Computed properties of Mg3NiC4 (Immm)

Mg3NiC4 was built from Sc3NiC4 (Immm) by replacing Sc by Mg.

Method
VASP relaxed the cell in PBEsol, with PBE PAW potentials (C, Mg, Ni), a 520 eV cutoff, Gaussian smearing of 0.1 eV. A copy was also relaxed with the machine-learned potential PET-OMat-S.

Computing times, on virtual CPUs of a shared server
Method | k-points | One run
PBEsol (VASP) | 12×12×12 | 2 min on 2 CPUs
PET-OMat-S | n/a | under 1 s on 1 CPU
One run is the wall time to compute the 8-atom cell from scratch, at fixed geometry with those k-points, plus any analysis of its bands, orbitals and charges, which differs between methods.

The density of states is a broadened average over interpolated bands, and can be 20% or more from the value at the Fermi level itself. The properties listed below are for a state with no moment on Ni. The formation energy's elemental references include diamond-cubic C.

Properties
Property | PBEsol | PET-OMat-S
Formation energy (eV/atom) | 0.233 | 0.164
Volume per atom (Å³) | 10.51 | 10.78
Bulk modulus (GPa) | n/a | 120
Density of states at E_F (states/eV per atom) | 0.33 | n/a

It has no band gap in PBEsol, and the states at the Fermi level are mainly Ni d and C p.

Stability
At 0 K, PET-OMat-S finds no imaginary vibration in a supercell of 32 atoms. In PBEsol it is unstable against its elements.

Structure
The crystal is orthorhombic (Immm). Its primitive cell in extended XYZ format, in Å:
8
Lattice="-3.3159 0 0 0 4.3231 0 1.658 -2.1615 -5.8634" pbc="T T T"
C -1.658 -0.682 -4.398
C 0 2.844 -1.466
C -1.658 0.682 -4.398
C 0 1.479 -1.466
Mg 0 2.162 -3.672
Mg -1.658 0 -2.192
Mg -1.658 2.162 0
Ni 0 0 0